Relaxed structures: AlN

Hydrostatic pressure was applied to AlN. The atoms and the lattice relaxed at each pressure.

AlN (P63mc), at 3 GPa, relaxed in PBE (Quantum ESPRESSO):
{"group": "P6_3mc", "cell": {"a": 3.117, "c": 4.996}, "sites": [["Al", "2b", "1/3", "2/3", 0.9992], ["N", "2b", "1/3", "2/3", 0.3808]]}

AlN (P63mc), at 3 GPa, relaxed in r2SCAN+D4 (our DFT code):
{"group": "P6_3mc", "cell": {"a": 3.086, "c": 4.938}, "sites": [["Al", "2b", "1/3", "2/3", 0.999], ["N", "2b", "1/3", "2/3", 0.381]]}

AlN (P63mc), at 6 GPa, relaxed in PBE (Quantum ESPRESSO):
{"group": "P6_3mc", "cell": {"a": 3.103, "c": 4.969}, "sites": [["Al", "2b", "1/3", "2/3", 0.9991], ["N", "2b", "1/3", "2/3", 0.3809]]}

AlN (P63mc), at 6 GPa, relaxed in r2SCAN+D4 (our DFT code):
{"group": "P6_3mc", "cell": {"a": 3.073, "c": 4.913}, "sites": [["Al", "2b", "1/3", "2/3", 0.9988], ["N", "2b", "1/3", "2/3", 0.3812]]}

AlN (P63mc), at 9 GPa, relaxed in PBE (Quantum ESPRESSO):
{"group": "P6_3mc", "cell": {"a": 3.09, "c": 4.944}, "sites": [["Al", "2b", "1/3", "2/3", 0.9989], ["N", "2b", "1/3", "2/3", 0.3811]]}

AlN (P63mc), at 9 GPa, relaxed in r2SCAN+D4 (our DFT code):
{"group": "P6_3mc", "cell": {"a": 3.062, "c": 4.889}, "sites": [["Al", "2b", "1/3", "2/3", 0.9987], ["N", "2b", "1/3", "2/3", 0.3813]]}

AlN (P63mc), at 12 GPa, relaxed in PBE (Quantum ESPRESSO):
{"group": "P6_3mc", "cell": {"a": 3.078, "c": 4.919}, "sites": [["Al", "2b", "1/3", "2/3", 0.9988], ["N", "2b", "1/3", "2/3", 0.3812]]}

AlN (P63mc), at 12 GPa, relaxed in r2SCAN+D4 (our DFT code):
{"group": "P6_3mc", "cell": {"a": 3.051, "c": 4.867}, "sites": [["Al", "2b", "1/3", "2/3", 0.9985], ["N", "2b", "1/3", "2/3", 0.3815]]}
